Relaxed structures: InGaSb2

In InGaSb2, one In atom in 7 was replaced by Sn or Hg. All runs used one cell of 28 atoms, in which the atoms and the lattice relaxed.

Hg substituting for In in InGaSb2 (R3m), 1 in 7, relaxed in PBE (VASP):
{"group": "R3", "cell": {"a": 11.98, "c": 22.397}, "sites": [["Ga", "3a", 0, 0, 0.4299], ["Ga", "9b", 0.0481, 0.809, 0.0953], ["Ga", "9b", 0.1436, 0.4302, 0.4287], ["Hg", "3a", 0, 0, 0.924], ["In", "9b", 0.0469, 0.8069, 0.5948], ["In", "9b", 0.1446, 0.4271, 0.9276], ["Sb", "3a", 0, 0, 0.3092], ["Sb", "3a", 0, 0, 0.7993], ["Sb", "9b", 0.0465, 0.8134, 0.9753], ["Sb", "9b", 0.0486, 0.8098, 0.4666], ["Sb", "9b", 0.1412, 0.4278, 0.3081], ["Sb", "9b", 0.1433, 0.4286, 0.7995]]}
